Orthorhombic LaZnSi from first principles

The starting structure is a calculated one from the Alexandria database (agm001012670).

Method
We optimised the atoms and lattice with plane-wave r2SCAN in our DFT code, keeping the symmetry. For comparison we relaxed it with PBEsol (our DFT code).

Computing times, on virtual CPUs of a shared AMD EPYC server
Method | k-points | One run
r2SCAN (our DFT code) | 10×9×6 | 75 s on 1 CPU
PBEsol (our DFT code) | 10×9×6 | 59 s on 1 CPU
OFR2 (VASP) | 10×9×6 | not given
r2SCAN+D3(BJ) (VASP) | 10×9×6 | not given
HSE06 (our DFT code) | 8×7×5 | 72 s on 4 CPUs
One run is the wall time to compute the 6-atom cell from scratch, at fixed geometry with those k-points, plus any analysis of its bands, orbitals and charges, which differs between methods.

The plasma energy is the unscreened one, from the bands' slopes on the Fermi surface, which was sampled on a fine grid of its own, and not on the k-mesh. It is not the plasmon's energy, which is shifted by transitions between bands. Among metals that have been measured, Drude fits to optical data mostly come within 10% of such values for simple and noble metals. They are up to about 40% lower for transition metals and their compounds, and lower still for strongly correlated ones. The mean over directions is a root mean square. The resistivity is only the part that phonons cause in a perfect, ordered crystal, by the Boltzmann equation with harmonic phonons and no thermal expansion. In tests, half of 74 compounds measured 1.1 to 2 times r2SCAN's value, or 1.2 to 2.1 times PBEsol's, in part from their defects. A quarter measured more, carbides often several times as much, and a few about a third less than was computed. With a mean free path under about 3 nm a real metal's resistivity begins to saturate. That is left out, and may be why PBEsol puts titanium's and vanadium's about 25% high. Vanadium's is 60% high in r2SCAN, which makes its coupling too strong. The mean over directions is the inverse of the mean conductivity, and is near a polycrystal's value.

Properties
Method | Formation energy (eV/atom) | Volume per atom (Å³) | Resistivity from phonons at 300 K (mean over directions), in μΩ cm | Drude plasma energy (mean over directions), in eV
r2SCAN | −0.700 | 22.46 | 85.9 | 3.19
PBEsol | −0.650 | 21.59 | 63.2 | 3.09

It has no band gap in r2SCAN. It has none in HSE06 either. LDA in the program GPAW has no result, as it didn't converge within the allowed steps.

Stability
At 0 K, r2SCAN finds no imaginary vibration in a supercell of 108 atoms.

Structure
Orthorhombic, Pmmm (No. 47), with a = 4.203 Å, b = 4.418 Å, c = 7.257 Å
Si 2t (1/2, 1/2, 0.164)
Zn 2r (0, 1/2, 0.330)
La 1a (0, 0, 0), 1d (1/2, 0, 1/2)